Relaxed structures: HfZr2Se3Te3

Sheets with different numbers of layers were taken from layered HfZr2Se3Te3, stacked as in the bulk. Each sheet stands free in vacuum, and its atoms and in-plane lattice relaxed.

HfZr2Se3Te3 (Cm), relaxed in rVV10:
{"group": "Cm", "cell": {"a": 14.658, "b": 3.887, "c": 9.601, "beta": 107.55}, "sites": [["Hf", "2a", 0.1683, 0.5, 0.332], ["Se", "2a", 0.0262, 0.5, 0.8118], ["Se", "2a", 0.1429, 0, 0.5144], ["Se", "2a", 0.1932, 0, 0.1468], ["Te", "2a", 0.2928, 0.5, 0.8673], ["Te", "2a", 0.3754, 0.5, 0.4671], ["Te", "2a", 0.4628, 0, 0.1988], ["Zr", "2a", 0.0055, 0, 0.9953], ["Zr", "2a", 0.3331, 0, 0.6665]]}

A sheet of HfZr2Se3Te3 (Cm), 1 layer, relaxed in r2SCAN+D3(BJ):
9
Lattice="3.8747 0 0 -1.9373 10.0937 0 0 0 16.7285" pbc="T T F"
Te 0 4.505 6.478
Se 1.937 7.871 6.838
Se 1.937 1.092 6.872
Zr 1.937 3.373 8.321
Hf 0 6.732 8.32
Zr 1.937 10.079 8.339
Se 1.937 5.624 9.801
Te 0 2.281 10.168
Te 0 8.912 10.196

A sheet of HfZr2Se3Te3 (Cm), 1 layer, relaxed in rVV10:
9
Lattice="3.8842 0 0 -1.9421 10.1734 0 0 0 16.7285" pbc="T T F"
Te 0 4.543 6.445
Se 1.942 1.113 6.83
Se 1.942 7.933 6.803
Zr 1.942 3.398 8.327
Hf 0 6.785 8.327
Zr 1.942 10.16 8.322
Se 1.942 5.662 9.844
Te 0 2.284 10.207
Te 0 8.988 10.228

A sheet of HfZr2Se3Te3 (Cm), 2 layers, relaxed in r2SCAN+D3(BJ):
18
Lattice="3.8704 0 0 -1.9352 10.0838 0 0 0 23.3213" pbc="T T F"
Te 0 4.496 6.487
Se 1.935 1.111 6.842
Se 1.935 7.845 6.831
Zr 1.935 3.367 8.339
Hf 0 6.718 8.323
Zr 1.935 10.072 8.298
Se 1.935 5.616 9.821
Te 0 2.258 10.166
Te 0 8.926 10.152
Te 1.935 7.652 13.115
Se 1.935 0.95 13.422
Se 0 4.279 13.453
Zr 1.935 3.164 14.917
Zr 0 6.541 14.945
Hf 1.935 9.902 14.921
Se 0 8.802 16.406
Te 0 2 16.779
Te 1.935 5.429 16.786

A sheet of HfZr2Se3Te3 (Cm), 2 layers, relaxed in rVV10:
18
Lattice="3.8858 0 0 -1.9429 10.1665 0 0 0 23.3213" pbc="T T F"
Te 0 4.527 6.453
Se 1.943 1.127 6.794
Se 1.943 7.9 6.792
Zr 1.943 3.384 8.344
Hf 0 6.763 8.327
Zr 1.943 10.149 8.273
Se 1.943 5.65 9.865
Te 0 2.258 10.205
Te 0 9.004 10.174
Te 1.943 7.716 13.092
Se 1.943 0.965 13.386
Se 0 4.333 13.408
Zr 1.943 3.201 14.9
Hf 1.943 9.991 14.931
Zr 0 6.6 14.96
Se 0 8.879 16.453
Te 0 2.032 16.811
Te 1.943 5.464 16.833
